Crystal record: CaSnS3 (R3m)

CaSnS3 was derived from SrGeS3 (R3m; itself made from Bi2Se3 by substitution) by replacing Ge by Sn, then replacing Sr by Ca.

Structure relaxed by PBE in the program VASP. Also run on that structure: the hybrid HSE06@PBE (GPAW). Relaxed separately: the machine-learned potential PET-OMat-S.

Computing times, on virtual CPUs of a shared server
Method | k-points | One run
PBE (VASP) | 11×11×11 | not given
HSE06@PBE (GPAW) | 6×6×6 | 25 min on 4 CPUs
PET-OMat-S | n/a | under 1 s on 1 CPU
One run is the wall time to compute the 5-atom cell from scratch, at fixed geometry with those k-points, plus any analysis of its bands, orbitals and charges, which differs between methods.

A machine-learned potential finds that this structure, once disturbed, distorts and gains at least 123 meV per atom. The formation energy's elemental references include the S8 molecule.

Property | Method and value
Band gap (eV) | PBE gives 0.35, HSE06@PBE gives 0.77
Formation energy (eV/atom) | PBE gives −0.777, PET-OMat-S gives −0.784
Volume per atom (Å³) | PBE gives 23.22, PET-OMat-S gives 23.11

In PBE the gap is indirect; the valence edge is mainly S p; the conduction edge is mainly S p and Sn s.

At 0 K, PET-OMat-S finds it unstable against strain.

{"space_group": "R3m (No. 160, hexagonal axes)", "abc_angstrom": [3.957, 3.957, 25.687], "angles": [90, 90, 120], "sites": [["S", "3a", 0, 0, 0.993], ["S", "3a", 0, 0, 0.7927], ["S", "3a", 0, 0, 0.2116], ["Sn", "3a", 0, 0, 0.5959], ["Ca", "3a", 0, 0, 0.4069]]}

Ca has 6 S at 2.65 to 3.08 Å; Sn has 6 S at 2.63 to 2.81 Å.